Relaxed structures: Ca2STe

In Ca2STe, every Ca atom was replaced by Mg or Sr. Each began in the structure of Ca2STe, and the atoms and the lattice relaxed within its symmetry.

Ca2STe (R-3m), relaxed in LAK (VASP):
{"group": "R-3m", "cell": {"a": 4.297, "c": 21.246}, "sites": [["Ca", "6c", 0, 0, 0.2414], ["S", "3b", 0, 0, 0.5], ["Te", "3a", 0, 0, 0]]}

Mg2STe (R-3m), relaxed in r2SCAN (VASP):
{"group": "R-3m", "cell": {"a": 3.943, "c": 19.372}, "sites": [["Mg", "6c", 0, 0, 0.2413], ["S", "3b", 0, 0, 0.5], ["Te", "3a", 0, 0, 0]]}

Mg2STe (R-3m), relaxed in PBEsol (Quantum ESPRESSO):
{"group": "R-3m", "cell": {"a": 3.926, "c": 19.277}, "sites": [["Mg", "6c", 0, 0, 0.241], ["S", "3b", 0, 0, 0.5], ["Te", "3a", 0, 0, 0]]}

Mg2STe (R-3m), relaxed in HSE06 (VASP):
{"group": "R-3m", "cell": {"a": 3.933, "c": 19.328}, "sites": [["Mg", "6c", 0, 0, 0.2412], ["S", "3b", 0, 0, 0.5], ["Te", "3a", 0, 0, 0]]}

Sr2STe (R-3m), relaxed in LAK (VASP):
{"group": "R-3m", "cell": {"a": 4.529, "c": 22.4}, "sites": [["S", "3b", 0, 0, 0.5], ["Sr", "6c", 0, 0, 0.2419], ["Te", "3a", 0, 0, 0]]}

Sr2STe (R-3m), held on the lattice of Ca2STe, relaxed in r2SCAN (VASP):
{"group": "R-3m", "cell": {"a": 4.262, "c": 21.072}, "sites": [["S", "3b", 0, 0, 0.5], ["Sr", "6c", 0, 0, 0.2415], ["Te", "3a", 0, 0, 0]]}

Sr2STe (R-3m), held on the lattice of Ca2STe, relaxed in PBEsol (Quantum ESPRESSO):
{"group": "R-3m", "cell": {"a": 4.2, "c": 20.796}, "sites": [["S", "3b", 0, 0, 0.5], ["Sr", "6c", 0, 0, 0.2414], ["Te", "3a", 0, 0, 0]]}

Sr2STe (R-3m), held on the lattice of Ca2STe, relaxed in HSE06 (VASP):
{"group": "R-3m", "cell": {"a": 4.258, "c": 21.073}, "sites": [["S", "3b", 0, 0, 0.5], ["Sr", "6c", 0, 0, 0.2416], ["Te", "3a", 0, 0, 0]]}
